Relaxed structures: SrGaSi

Films of SrGaSi with (11-20) faces were cut to different thicknesses. Each has the bulk's composition, and bare surfaces. Indices refer to the conventional cell of the ordered crystal (P-6m2). The in-plane lattice was held at the bulk's, and all atoms relaxed.

SrGaSi (P-6m2), relaxed in r2SCAN+rVV10:
{"group": "P-6m2", "cell": {"a": 4.167, "c": 4.71}, "sites": [["Ga", "1d", "1/3", "2/3", 0.5], ["Si", "1f", "2/3", "1/3", 0.5], ["Sr", "1a", 0, 0, 0]]}

The (11-20) surface of SrGaSi (P-6m2), 4.2 Å film, relaxed in r2SCAN:
6
Lattice="4.7448 0 0 0 7.2322 0 0 0 15.081" pbc="T T F"
Ga 2.372 1.124 6.425
Sr 0 3.714 6.433
Si 2.372 6.01 6.671
Si 2.372 2.394 8.41
Sr 0 0.098 8.648
Ga 2.372 4.74 8.656

The (11-20) surface of SrGaSi (P-6m2), 4.2 Å film, relaxed in PBEsol:
6
Lattice="4.6302 0 0 0 7.2117 0 0 0 15.081" pbc="T T F"
Ga 2.315 1.126 6.397
Sr 0 3.704 6.461
Si 2.315 5.988 6.682
Si 2.315 2.382 8.399
Sr 0 0.098 8.62
Ga 2.315 4.732 8.684

The (11-20) surface of SrGaSi (P-6m2), 4.2 Å film, relaxed in r2SCAN+rVV10:
6
Lattice="4.7074 0 0 0 7.2196 0 0 0 15.081" pbc="T T F"
Ga 2.354 1.125 6.429
Sr 0 3.703 6.422
Si 2.354 6.001 6.666
Si 2.354 2.391 8.415
Sr 0 0.094 8.659
Ga 2.354 4.735 8.652

The (11-20) surface of SrGaSi (P-6m2), 10.4 Å film, relaxed in r2SCAN:
15
Lattice="4.7448 0 0 0 7.2322 0 0 0 21.3241" pbc="T T F"
Sr 0 3.729 6.197
Ga 2.372 1.177 6.351
Si 2.372 5.99 6.442
Sr 0 0 8.483
Si 2.372 2.388 8.518
Ga 2.372 4.824 8.532
Ga 2.372 1.203 10.662
Sr 0 3.588 10.662
Si 2.372 6.002 10.662
Sr 0 0 12.841
Si 2.372 2.388 12.806
Ga 2.372 4.824 12.792
Si 2.372 5.99 14.882
Ga 2.372 1.177 14.973
Sr 0 3.729 15.127

The (11-20) surface of SrGaSi (P-6m2), 10.4 Å film, relaxed in PBEsol:
15
Lattice="4.6302 0 0 0 7.2117 0 0 0 21.3241" pbc="T T F"
Sr 0 3.711 6.256
Ga 2.315 1.178 6.354
Si 2.315 5.968 6.451
Sr 0 0 8.504
Si 2.315 2.381 8.523
Ga 2.315 4.811 8.542
Ga 2.315 1.205 10.662
Sr 0 3.583 10.662
Si 2.315 5.99 10.662
Sr 0 0 12.82
Si 2.315 2.381 12.801
Ga 2.315 4.811 12.782
Si 2.315 5.968 14.873
Ga 2.315 1.178 14.97
Sr 0 3.711 15.068

The (11-20) surface of SrGaSi (P-6m2), 10.4 Å film, relaxed in r2SCAN+rVV10:
15
Lattice="4.7074 0 0 0 7.2196 0 0 0 21.3241" pbc="T T F"
Sr 0 3.716 6.206
Ga 2.354 1.175 6.358
Si 2.354 5.98 6.448
Sr 0 0.001 8.494
Si 2.354 2.386 8.522
Ga 2.354 4.816 8.536
Ga 2.354 1.203 10.662
Sr 0 3.584 10.662
Si 2.354 5.994 10.662
Sr 0 0.001 12.83
Si 2.354 2.386 12.802
Ga 2.354 4.816 12.789
Si 2.354 5.98 14.876
Ga 2.354 1.175 14.966
Sr 0 3.716 15.118

The (11-20) surface of SrGaSi (P-6m2), 16.6 Å film, relaxed in r2SCAN:
24
Lattice="4.7448 0 0 0 7.2322 0 0 0 27.5672" pbc="T T F"
Sr 0 3.731 6.098
Ga 2.372 1.223 6.189
Si 2.372 5.983 6.374
Sr 0 0.015 8.367
Si 2.372 2.374 8.459
Ga 2.372 4.832 8.464
Sr 0 3.602 10.538
Ga 2.372 1.213 10.593
Si 2.372 6.005 10.619
Si 2.372 2.386 12.731
Ga 2.372 4.812 12.726
Sr 0 7.217 12.702
Ga 2.372 1.196 14.841
Si 2.372 6.002 14.836
Sr 0 3.601 14.865
Si 2.372 2.389 16.948
Ga 2.372 4.829 16.974
Sr 0 7.218 17.03
Ga 2.372 1.216 19.103
Si 2.372 5.991 19.108
Sr 0 3.631 19.2
Si 2.372 2.367 21.193
Ga 2.372 4.839 21.378
Sr 0 0.115 21.469

The (11-20) surface of SrGaSi (P-6m2), 16.6 Å film, relaxed in PBEsol:
24
Lattice="4.6302 0 0 0 7.2117 0 0 0 27.5672" pbc="T T F"
Ga 2.315 1.219 6.216
Sr 0 3.712 6.193
Si 2.315 5.965 6.403
Sr 0 0.012 8.416
Si 2.315 2.37 8.475
Ga 2.315 4.819 8.494
Ga 2.315 1.211 10.606
Sr 0 3.593 10.562
Si 2.315 5.992 10.637
Si 2.315 2.382 12.734
Ga 2.315 4.798 12.733
Sr 0 7.199 12.709
Ga 2.315 1.192 14.834
Si 2.315 5.988 14.834
Sr 0 3.593 14.858
Si 2.315 2.386 16.931
Ga 2.315 4.817 16.961
Sr 0 7.198 17.005
Ga 2.315 1.213 19.073
Si 2.315 5.975 19.092
Sr 0 3.618 19.151
Si 2.315 2.359 21.164
Sr 0 0.106 21.375
Ga 2.315 4.824 21.351

The (11-20) surface of SrGaSi (P-6m2), 16.6 Å film, relaxed in r2SCAN+rVV10:
24
Lattice="4.7074 0 0 0 7.2196 0 0 0 27.5672" pbc="T T F"
Sr 0 3.717 6.122
Ga 2.354 1.219 6.211
Si 2.354 5.975 6.391
Sr 0 0.014 8.392
Si 2.354 2.372 8.473
Ga 2.354 4.824 8.479
Ga 2.354 1.211 10.602
Sr 0 3.596 10.55
Si 2.354 5.996 10.627
Si 2.354 2.383 12.733
Ga 2.354 4.804 12.729
Sr 0 7.205 12.707
Ga 2.354 1.195 14.838
Si 2.354 5.993 14.834
Sr 0 3.595 14.861
Si 2.354 2.386 16.94
Ga 2.354 4.821 16.965
Sr 0 7.206 17.017
Ga 2.354 1.214 19.089
Si 2.354 5.982 19.094
Sr 0 3.623 19.175
Si 2.354 2.365 21.176
Sr 0 0.108 21.445
Ga 2.354 4.829 21.356

The (11-20) surface of SrGaSi (P-6m2), 22.9 Å film, relaxed in r2SCAN:
33
Lattice="4.7448 0 0 0 7.2322 0 0 0 33.8103" pbc="T T F"
Sr 0 3.737 6.085
Ga 2.372 1.233 6.18
Si 2.372 5.989 6.368
Sr 0 0.023 8.357
Si 2.372 2.379 8.447
Ga 2.372 4.837 8.455
Sr 0 3.604 10.526
Ga 2.372 1.216 10.581
Si 2.372 6.011 10.61
Si 2.372 2.392 12.711
Ga 2.372 4.812 12.706
Sr 0 7.221 12.672
Ga 2.372 1.194 14.806
Sr 0 3.602 14.8
Si 2.372 6.013 14.808
Si 2.372 2.392 16.905
Ga 2.372 4.811 16.905
Sr 0 7.218 16.905
Ga 2.372 1.194 19.005
Sr 0 3.602 19.01
Si 2.372 6.013 19.002
Si 2.372 2.392 21.099
Ga 2.372 4.812 21.105
Sr 0 7.221 21.139
Ga 2.372 1.216 23.23
Si 2.372 6.011 23.201
Sr 0 3.604 23.285
Si 2.372 2.379 25.363
Ga 2.372 4.837 25.355
Sr 0 0.023 25.453
Si 2.372 5.989 27.443
Ga 2.372 1.233 27.63
Sr 0 3.737 27.725

The (11-20) surface of SrGaSi (P-6m2), 22.9 Å film, relaxed in PBEsol:
33
Lattice="4.6302 0 0 0 7.2117 0 0 0 33.8103" pbc="T T F"
Ga 2.315 1.225 6.211
Sr 0 3.715 6.188
Si 2.315 5.968 6.402
Sr 0 0.017 8.413
Si 2.315 2.371 8.472
Ga 2.315 4.821 8.492
Ga 2.315 1.214 10.602
Sr 0 3.594 10.556
Si 2.315 5.997 10.634
Si 2.315 2.39 12.725
Ga 2.315 4.799 12.721
Sr 0 7.205 12.694
Ga 2.315 1.195 14.813
Sr 0 3.595 14.811
Si 2.315 5.999 14.816
Si 2.315 2.392 16.905
Ga 2.315 4.798 16.905
Sr 0 7.201 16.905
Ga 2.315 1.195 18.997
Sr 0 3.595 18.999
Si 2.315 5.999 18.994
Si 2.315 2.39 21.085
Ga 2.315 4.799 21.089
Sr 0 7.205 21.117
Ga 2.315 1.214 23.208
Si 2.315 5.997 23.176
Sr 0 3.594 23.254
Si 2.315 2.371 25.338
Ga 2.315 4.821 25.318
Sr 0 0.017 25.397
Si 2.315 5.968 27.408
Ga 2.315 1.225 27.599
Sr 0 3.715 27.622

The (11-20) surface of SrGaSi (P-6m2), 22.9 Å film, relaxed in r2SCAN+rVV10:
33
Lattice="4.7074 0 0 0 7.2196 0 0 0 33.8103" pbc="T T F"
Sr 0 3.723 6.115
Ga 2.354 1.228 6.207
Si 2.354 5.979 6.39
Sr 0 0.021 8.388
Si 2.354 2.376 8.467
Ga 2.354 4.828 8.475
Sr 0 3.598 10.544
Ga 2.354 1.214 10.596
Si 2.354 6.002 10.624
Si 2.354 2.389 12.721
Ga 2.354 4.804 12.716
Sr 0 7.209 12.685
Ga 2.354 1.194 14.811
Sr 0 3.597 14.806
Si 2.354 6.004 14.813
Si 2.354 2.39 16.905
Ga 2.354 4.803 16.905
Sr 0 7.207 16.905
Ga 2.354 1.194 19
Sr 0 3.597 19.004
Si 2.354 6.004 18.997
Si 2.354 2.389 21.09
Ga 2.354 4.804 21.095
Sr 0 7.209 21.126
Ga 2.354 1.214 23.214
Si 2.354 6.002 23.186
Sr 0 3.598 23.266
Si 2.354 2.376 25.343
Ga 2.354 4.828 25.335
Sr 0 0.021 25.422
Si 2.354 5.979 27.42
Ga 2.354 1.228 27.604
Sr 0 3.723 27.695
